Relaxed structures: FePt3

In FePt3, one Pt atom in 24 (site 2 of 2) was replaced by Ti, V or W. All runs used one cell of 32 atoms, in which the atoms and the lattice relaxed.

Ti substituting for Pt (site 2 of 2) in FePt3 (P4/mmm), 1 in 24, spin-polarized, relaxed in PBEsol:
{"group": "I4/mmm", "cell": {"a": 7.728, "c": 15.312}, "sites": [["Fe", "8f", 0.25, 0.25, 0.25], ["Fe", "8h", 0.2477, 0.2477, 0], ["Pt", "2a", 0, 0, 0], ["Pt", "4c", 0, 0.5, 0], ["Pt", "4d", 0, 0.5, 0.25], ["Pt", "4e", 0, 0, 0.251], ["Pt", "16n", 0, 0.2481, 0.3781], ["Pt", "16n", 0, 0.2505, 0.1253], ["Ti", "2b", 0, 0, 0.5]]}

V substituting for Pt (site 2 of 2) in FePt3 (P4/mmm), 1 in 24, spin-polarized, relaxed in PBEsol (doubtful):
{"group": "I4/mmm", "cell": {"a": 7.712, "c": 15.307}, "sites": [["Fe", "8f", 0.25, 0.25, 0.25], ["Fe", "8h", 0.2481, 0.2481, 0], ["Pt", "2b", 0, 0, 0.5], ["Pt", "4c", 0, 0.5, 0], ["Pt", "4d", 0, 0.5, 0.25], ["Pt", "4e", 0, 0, 0.2495], ["Pt", "16n", 0, 0.2473, 0.1217], ["Pt", "16n", 0, 0.2507, 0.3751], ["V", "2a", 0, 0, 0]]}

W substituting for Pt (site 2 of 2) in FePt3 (P4/mmm), 1 in 24, spin-polarized, relaxed in PBEsol:
{"group": "I4/mmm", "cell": {"a": 7.715, "c": 15.373}, "sites": [["Fe", "8f", 0.25, 0.25, 0.25], ["Fe", "8h", 0.249, 0.249, 0.5], ["Pt", "2a", 0, 0, 0], ["Pt", "4c", 0, 0.5, 0], ["Pt", "4d", 0, 0.5, 0.25], ["Pt", "4e", 0, 0, 0.25], ["Pt", "16n", 0, 0.2488, 0.3776], ["Pt", "16n", 0, 0.2504, 0.125], ["W", "2b", 0, 0, 0.5]]}
